Relaxed structures: GaBP2

In GaBP2, one Ga atom in 8 was replaced by Mg or Zn. All runs used one cell of 32 atoms, in which the atoms and the lattice relaxed.

Mg substituting for Ga in GaBP2 (P-4m2), 1 in 8, relaxed in PBE (VASP):
{"group": "I-42m", "cell": {"a": 9.857, "c": 10.537}, "sites": [["B", "16j", 0.0017, 0.2516, 0.7542], ["Ga", "2a", 0, 0, 0], ["Ga", "4c", 0, 0.5, 0], ["Ga", "8i", 0.245, 0.245, 0.5007], ["Mg", "2b", 0, 0, 0.5], ["P", "8i", 0.1254, 0.1254, 0.6566], ["P", "8i", 0.1266, 0.1266, 0.1428], ["P", "16j", 0.122, 0.3733, 0.3551]]}

Zn substituting for Ga in GaBP2 (P-4m2), 1 in 8, relaxed in PBE (VASP):
{"group": "I-42m", "cell": {"a": 9.85, "c": 10.43}, "sites": [["B", "16j", 0.0011, 0.2498, 0.7511], ["Ga", "2a", 0, 0, 0], ["Ga", "4c", 0, 0.5, 0], ["Ga", "8i", 0.2468, 0.2468, 0.5008], ["P", "8i", 0.1225, 0.1225, 0.6482], ["P", "8i", 0.1258, 0.1258, 0.1449], ["P", "16j", 0.1241, 0.374, 0.3543], ["Zn", "2b", 0, 0, 0.5]]}
